Monoclinic Ti4SiO from first principles

This crystal was built from Zr4CO (P2/m) by replacing Zr by Ti, then replacing C by Si.

Method
Our DFT code relaxed the cell in PBEsol, with our DFT code's soft PAW datasets, plane waves to 420 eV, Gaussian smearing of 0.1 eV. A copy was also relaxed with the hybrid HSE06 (our DFT code), the machine-learned potential MACE-MPA-0 and r2SCAN (our DFT code).

Computing times, on virtual CPUs of a shared AMD EPYC server
Method | k-points | One run
PBEsol (our DFT code) | 7×12×7 | 60 s on 1 CPU
r2SCAN (our DFT code) | 7×12×7 | 52 s on 1 CPU
HSE06 (our DFT code) | 6×10×6 | 65 s on 4 CPUs
MACE-MPA-0 | n/a | under 1 s on 1 CPU
PBEsol+DMFT (w2dynamics) | 12×8×6 | not given
One run is the wall time to compute the 6-atom cell from scratch, at fixed geometry with those k-points, plus any analysis of its bands, orbitals and charges, which differs between methods. DMFT's k-points and times are for primitive cells, which can have fewer atoms, and one run covers its bands and all the iterations of its loop.

An atom moved by 0.8 Å as the cell relaxed, so its bonds may not be those that it was built with. The cell's proportions changed by 71% as it relaxed. A machine-learned potential finds that this structure, once disturbed, distorts and gains at least 154 meV per atom. HSE06 tends to make a metal's bands too wide and its moments too large, so a GGA is often nearer to measurement. The density of states is a broadened average over interpolated bands, and can be 20% or more from the value at the Fermi level itself.

Properties
Method | Formation energy (eV/atom) | Volume per atom (Å³) | Density of states at E_F (states/eV per atom) | Highest phonon at Γ (cm⁻¹)
PBEsol | −1.050 | 13.78 | 0.95 | 637
HSE06 | −0.985 | 14.01 | 0.63 | 634
MACE-MPA-0 | −1.029 | 14.14 | n/a | 488
r2SCAN | −1.035 | 14.13 | 0.89 | 624

It has no band gap in PBEsol, and the states at the Fermi level are mainly Ti d. It has none in HSE06 either. Dynamical mean-field theory (PBEsol+DMFT in w2dynamics; U = 4.6 eV and J = 0.57 eV on Ti d; a static U of 8 eV on O p) describes the paramagnet at 600 K. Such results depend on U and J, and some true Mott insulators stay metals. The paramagnet is a Fermi liquid. It has a mass enhancement of 1.2 and no large unscreened d moment.

Stability
At 0 K, PBEsol finds it unstable against strain, though PBEsol in the program VASP finds no imaginary vibration at the zone centre.

Structure
The crystal is monoclinic (P2/m). Its primitive cell in extended XYZ format, in Å:
6
Lattice="4.2845 0 0.9936 0 2.8445 0 1.0227 0 7.0226" pbc="T T T"
Si 0 0 0
O 0.511 1.422 3.511
Ti 1.539 0 4.461
Ti 3.769 0 3.555
Ti 1.904 1.422 1.847
Ti 3.403 1.422 6.169